Computed properties of ZrSiCSn (P3m1)

ZrSiCSn was modelled from GeSiCSn (P3m1; itself made from SiC by substitution) by replacing Ge by Zr.

How was it computed?
The geometry is from PBE (420 eV cutoff) under symmetry constraints. Values from the machine-learned potential PET-MAD-S 1.6 and r2SCAN follow a separate relaxation.

Computing times, on virtual CPUs of a shared Intel Xeon (Granite Rapids) server
Method | k-points | One run
PBE | 12×12×3 | 1.8 min on 1 CPU
r2SCAN | 12×12×3 | 50 s on 1 CPU
PET-MAD-S 1.6 | n/a | under 1 s on 1 CPU
One run is the wall time to compute the 8-atom cell from scratch, at fixed geometry with those k-points, plus any analysis of its bands, orbitals and charges, which differs between methods.

An atom moved by 0.8 Å as the cell relaxed, so its bonds may not be those that it was built with. The cell's proportions changed by 42% as it relaxed. A machine-learned potential finds that this structure, once disturbed, distorts and gains at least 309 meV per atom. The density of states is a broadened average over interpolated bands, and can be 20% or more from the value at the Fermi level itself. The formation energy's elemental references include diamond-cubic C.

Where are the atoms?
The crystal is trigonal (P3m1). Its primitive cell in POSCAR format:
ZrSiCSn
1.0
3.3671 0 0
-1.6836 2.916 0
0 0 15.7649
C Si Zr Sn
2 2 2 2
Direct
0 0 0.7977
0.3333 0.6667 0.9909
0.6667 0.3333 0.4066
0.3333 0.6667 0.1061
0.6667 0.3333 0.2358
0.3333 0.6667 0.5443
0 0 0.9336
0.3333 0.6667 0.737

What does the calculation predict?
Method | Formation energy (eV/atom) | Volume per atom (Å³) | Density of states at E_F (states/eV per atom)
PBE | 0.542 | 19.35 | 0.58
PET-MAD-S 1.6 | 0.547 | 19.31 | n/a
r2SCAN | 0.539 | 19.19 | 0.44

It has no band gap in PBE, and the states at the Fermi level are mainly Zr d.

What is known of its stability?
At 0 K, PET-MAD-S 1.6 finds it unstable, with imaginary vibration at the zone centre (down to 101i cm⁻¹). In PBE it is unstable against its elements.